Relaxed structures: MgCd3ZnTe5

Biaxial strain was applied to MgCd3ZnTe5 in the (001) plane. Positive strain is tensile. Indices refer to the conventional cell of the ordered crystal (Cm). The atoms and the rest of the lattice relaxed, so that the only stress is the imposed one.

MgCd3ZnTe5 (Cm), -2% biaxial strain in the (001) plane, relaxed in r2SCAN (VASP):
{"group": "Cm", "cell": {"a": 14.81, "b": 4.462, "c": 11.233, "beta": 117.62}, "sites": [["Cd", "2a", 0.0039, 0, 0.0001], ["Cd", "2a", 0.0969, 0.5, 0.3971], ["Cd", "2a", 0.2018, 0, 0.807], ["Mg", "2a", 0.3981, 0, 0.5909], ["Te", "2a", 0.1102, 0.5, 0.1539], ["Te", "2a", 0.2004, 0, 0.5545], ["Te", "2a", 0.3032, 0.5, 0.9663], ["Te", "2a", 0.3896, 0, 0.3368], ["Te", "2a", 0.4942, 0.5, 0.7428], ["Zn", "2a", 0.3017, 0.5, 0.2006]]}

MgCd3ZnTe5 (Cm), -2% biaxial strain in the (001) plane, relaxed in PBEsol (VASP):
{"group": "Cm", "cell": {"a": 14.684, "b": 4.428, "c": 11.149, "beta": 117.61}, "sites": [["Cd", "2a", 0.298, 0.5, 0.1931], ["Cd", "2a", 0.4031, 0, 0.6031], ["Cd", "2a", 0.4962, 0.5, 0.9988], ["Mg", "2a", 0.1016, 0.5, 0.4093], ["Te", "2a", 0.0048, 0, 0.2549], ["Te", "2a", 0.1105, 0.5, 0.6648], ["Te", "2a", 0.1971, 0, 0.0345], ["Te", "2a", 0.3006, 0.5, 0.4459], ["Te", "2a", 0.3899, 0, 0.8458], ["Zn", "2a", 0.1983, 0, 0.7998]]}

MgCd3ZnTe5 (Cm), -1% biaxial strain in the (001) plane, relaxed in r2SCAN (VASP):
{"group": "Cm", "cell": {"a": 14.961, "b": 4.508, "c": 11.199, "beta": 118.48}, "sites": [["Cd", "2a", 0.0033, 0, 0.0001], ["Cd", "2a", 0.0966, 0.5, 0.3969], ["Cd", "2a", 0.2018, 0, 0.8075], ["Mg", "2a", 0.3976, 0, 0.5915], ["Te", "2a", 0.1104, 0.5, 0.1531], ["Te", "2a", 0.2005, 0, 0.5538], ["Te", "2a", 0.3035, 0.5, 0.9664], ["Te", "2a", 0.3902, 0, 0.3369], ["Te", "2a", 0.4947, 0.5, 0.7421], ["Zn", "2a", 0.3015, 0.5, 0.2019]]}

MgCd3ZnTe5 (Cm), -1% biaxial strain in the (001) plane, relaxed in PBEsol (VASP):
{"group": "Cm", "cell": {"a": 14.833, "b": 4.473, "c": 11.115, "beta": 118.47}, "sites": [["Cd", "2a", 0.0036, 0, 0.0017], ["Cd", "2a", 0.0965, 0.5, 0.3971], ["Cd", "2a", 0.2018, 0, 0.8074], ["Mg", "2a", 0.3978, 0, 0.5912], ["Te", "2a", 0.1105, 0.5, 0.1538], ["Te", "2a", 0.1994, 0, 0.5536], ["Te", "2a", 0.3034, 0.5, 0.9652], ["Te", "2a", 0.3899, 0, 0.335], ["Te", "2a", 0.4955, 0.5, 0.7445], ["Zn", "2a", 0.3015, 0.5, 0.2005]]}

MgCd3ZnTe5 (Cm), +1% biaxial strain in the (001) plane, relaxed in r2SCAN (VASP):
{"group": "Cm", "cell": {"a": 15.263, "b": 4.599, "c": 11.151, "beta": 120.27}, "sites": [["Cd", "2a", 0.0035, 0, 0.0019], ["Cd", "2a", 0.0958, 0.5, 0.3975], ["Cd", "2a", 0.2007, 0, 0.8079], ["Mg", "2a", 0.3965, 0, 0.5923], ["Te", "2a", 0.1115, 0.5, 0.1533], ["Te", "2a", 0.2006, 0, 0.5532], ["Te", "2a", 0.3042, 0.5, 0.965], ["Te", "2a", 0.3907, 0, 0.3365], ["Te", "2a", 0.4949, 0.5, 0.7414], ["Zn", "2a", 0.3015, 0.5, 0.2009]]}

MgCd3ZnTe5 (Cm), +1% biaxial strain in the (001) plane, relaxed in PBEsol (VASP):
{"group": "Cm", "cell": {"a": 15.133, "b": 4.564, "c": 11.061, "beta": 120.28}, "sites": [["Cd", "2a", 0.0033, 0, 0.0026], ["Cd", "2a", 0.0959, 0.5, 0.3974], ["Cd", "2a", 0.2013, 0, 0.808], ["Mg", "2a", 0.3968, 0, 0.5921], ["Te", "2a", 0.1111, 0.5, 0.1534], ["Te", "2a", 0.1996, 0, 0.5527], ["Te", "2a", 0.3041, 0.5, 0.9646], ["Te", "2a", 0.3906, 0, 0.3348], ["Te", "2a", 0.4962, 0.5, 0.7435], ["Zn", "2a", 0.301, 0.5, 0.2008]]}

MgCd3ZnTe5 (Cm), +2% biaxial strain in the (001) plane, relaxed in r2SCAN (VASP):
{"group": "Cm", "cell": {"a": 15.415, "b": 4.644, "c": 11.131, "beta": 121.19}, "sites": [["Cd", "2a", 0.0034, 0, 0.0025], ["Cd", "2a", 0.0956, 0.5, 0.3978], ["Cd", "2a", 0.2004, 0, 0.8081], ["Mg", "2a", 0.3962, 0, 0.5927], ["Te", "2a", 0.1118, 0.5, 0.1532], ["Te", "2a", 0.2007, 0, 0.5528], ["Te", "2a", 0.3045, 0.5, 0.9647], ["Te", "2a", 0.391, 0, 0.3364], ["Te", "2a", 0.4951, 0.5, 0.7409], ["Zn", "2a", 0.3013, 0.5, 0.201]]}

MgCd3ZnTe5 (Cm), +2% biaxial strain in the (001) plane, relaxed in PBEsol (VASP):
{"group": "Cm", "cell": {"a": 15.283, "b": 4.609, "c": 11.041, "beta": 121.23}, "sites": [["Cd", "2a", 0.0033, 0, 0.0031], ["Cd", "2a", 0.0956, 0.5, 0.3976], ["Cd", "2a", 0.201, 0, 0.8082], ["Mg", "2a", 0.3964, 0, 0.5925], ["Te", "2a", 0.1115, 0.5, 0.1533], ["Te", "2a", 0.1996, 0, 0.5523], ["Te", "2a", 0.3045, 0.5, 0.9643], ["Te", "2a", 0.3909, 0, 0.3347], ["Te", "2a", 0.4964, 0.5, 0.743], ["Zn", "2a", 0.301, 0.5, 0.2009]]}

MgCd3ZnTe5 (Cm), +2% biaxial strain in the (001) plane, other dimensions held, relaxed in r2SCAN (VASP):
{"group": "Cm", "cell": {"a": 15.414, "b": 4.644, "c": 11.225, "beta": 119.85}, "sites": [["Cd", "2a", 0.0036, 0, 0.0024], ["Cd", "2a", 0.0959, 0.5, 0.3979], ["Cd", "2a", 0.2008, 0, 0.8079], ["Mg", "2a", 0.3967, 0, 0.593], ["Te", "2a", 0.1113, 0.5, 0.1529], ["Te", "2a", 0.2003, 0, 0.5525], ["Te", "2a", 0.3041, 0.5, 0.9645], ["Te", "2a", 0.3908, 0, 0.3364], ["Te", "2a", 0.4954, 0.5, 0.7417], ["Zn", "2a", 0.3011, 0.5, 0.2008]]}

MgCd3ZnTe5 (Cm), +2% biaxial strain in the (001) plane, other dimensions held, relaxed in PBEsol (VASP):
{"group": "Cm", "cell": {"a": 15.283, "b": 4.609, "c": 11.138, "beta": 119.85}, "sites": [["Cd", "2a", 0.0036, 0, 0.0032], ["Cd", "2a", 0.0958, 0.5, 0.3977], ["Cd", "2a", 0.2014, 0, 0.8081], ["Mg", "2a", 0.397, 0, 0.5929], ["Te", "2a", 0.1109, 0.5, 0.1531], ["Te", "2a", 0.1992, 0, 0.552], ["Te", "2a", 0.3041, 0.5, 0.964], ["Te", "2a", 0.3905, 0, 0.3346], ["Te", "2a", 0.4968, 0.5, 0.744], ["Zn", "2a", 0.3007, 0.5, 0.2003]]}
